Computed properties of TaNbMoWSe8 (Pm)

TaNbMoWSe8 was derived from NbMoSe4 (R3m; itself made from MoSe2 by substitution) by replacing 50% of the Mo by W in an ordered pattern, then replacing 50% of the Nb by Ta in an ordered pattern.

r2SCAN+D3(BJ): meta-GGA DFT (VASP), gave the structure
HSE06+D3(BJ): hybrid DFT (VASP), at the r2SCAN+D3(BJ) geometry
rev-vdW-DF2: plane-wave DFT (VASP), relaxed for itself

Computing times, on virtual CPUs of a shared AMD EPYC server
Method | k-points | One run
r2SCAN+D3(BJ) (VASP) | 9×5×3 | not given
r2SCAN+D3(BJ) (GPAW) | 9×5×3 | 4.7 min on 8 CPUs
rev-vdW-DF2 (VASP) | 9×5×3 | not given
MS2 (VASP) | 9×5×3 | not given
HSE06+D3(BJ) (VASP) | 10×6×4 | not given
One run is the wall time to compute the 12-atom cell from scratch, at fixed geometry with those k-points, plus any analysis of its bands, orbitals and charges, which differs between methods. HSE06+D3(BJ) (VASP) takes its exact exchange from every second k-point along each axis.

HSE06+D3(BJ) tends to make a metal's bands too wide and its moments too large, so a GGA is often nearer to measurement. The density of states is a broadened average over interpolated bands, and can be 20% or more from the value at the Fermi level itself.

The crystal is monoclinic, Pm (No. 6), with a = 5.865 Å, b = 3.381 Å, c = 12.964 Å, β = 98.7°. Its sites are Se 1a (0.212, 0, 0.6341), 1b (0.709, 1/2, 0.6294), 1a (0.123, 0, 0.3670), 1b (0.623, 1/2, 0.3718), 1a (0.709, 0, 0.1268), 1b (0.209, 1/2, 0.1269), 1b (0.124, 1/2, 0.8724), 1a (0.625, 0, 0.8726); Ta 1a (0.843, 0, 0.5008); Nb 1b (0.324, 1/2, 0.5008); W 1b (0.835, 1/2, 0.9998); Mo 1a (0.332, 0, 0.9997).

Property | r2SCAN+D3(BJ) | HSE06+D3(BJ) | rev-vdW-DF2
Formation energy (eV/atom) | −0.808 | n/a | −0.720
Volume per atom (Å³) | 21.18 | n/a | 21.14
Density of states within 0.4 eV of E_F (states/eV per atom) | 0.36 | 0.27 | 0.41

It has no band gap in r2SCAN+D3(BJ), and the states at the Fermi level are mainly Nb d and Ta d. It has none in HSE06+D3(BJ) either. The tight-binding model GFN1-xTB disagrees on the volume per atom, giving 18.47 Å³.